Crystal record: NaLiAg2Se2 (P4mm)

NaLiAg2Se2 was built from NaLiCu2Se2 (P4mm; itself made from NaCuTe by substitution) by replacing Cu by Ag.

How was it computed?
PBEsol: plane-wave DFT (VASP), gave the structure
G0W0@PBE: many-body GW (ABINIT), at the PBEsol geometry
PET-OMat-S: machine-learned potential, relaxed for itself
LDA: plane-wave DFT (GPAW), relaxed for itself

Computing times, on virtual CPUs of a shared server
Method | k-points | One run
PBEsol (VASP) | 6×6×4 | not given
LDA (GPAW) | 6×6×4 | 48 s on 2 CPUs
G0W0@PBE (ABINIT) | 3×3×2 | not given
PET-OMat-S | n/a | under 1 s on 1 CPU
One run is the wall time to compute the 6-atom cell from scratch, at fixed geometry with those k-points, plus any analysis of its bands, orbitals and charges, which differs between methods.

The G0W0@PBE gap is rough, as its k-mesh is coarse.

Where are the atoms?
The crystal is tetragonal (P4mm). Its primitive cell in POSCAR format:
NaLiAg2Se2
1.0
0 2.9086 -2.9086
0 2.9086 2.9086
7.0147 0 0
Li Na Ag Se
1 1 2 2
Direct
0.5 0.5 0.1656
0 0 0.8404
0 0.5 0.4961
0.5 0 0.4961
0.5 0.5 0.7615
0 0 0.2402

What does the calculation predict?
Property | Method and value
Band gap (eV) | PBEsol gives 0.08, G0W0@PBE gives 0.68, LDA gives 0.03
Formation energy (eV/atom) | PBEsol gives −0.601, PET-OMat-S gives −0.616, LDA gives −0.600
Volume per atom (Å³) | PBEsol gives 19.78, PET-OMat-S gives 20.89, LDA gives 18.94
Bulk modulus (GPa) | PBEsol gives 43
Shear modulus (GPa) | PBEsol gives 15
Debye temperature from elasticity (K) | PBEsol gives 198
Highest TO phonon at Γ (cm⁻¹) | PBEsol gives 207, PET-OMat-S gives 197

The PBEsol gap is so narrow that the bands may be crossed or inverted.

What is known of its stability?
At 0 K, PBEsol finds no imaginary vibration at the zone centre, though PET-OMat-S finds almost no stiffness against one strain.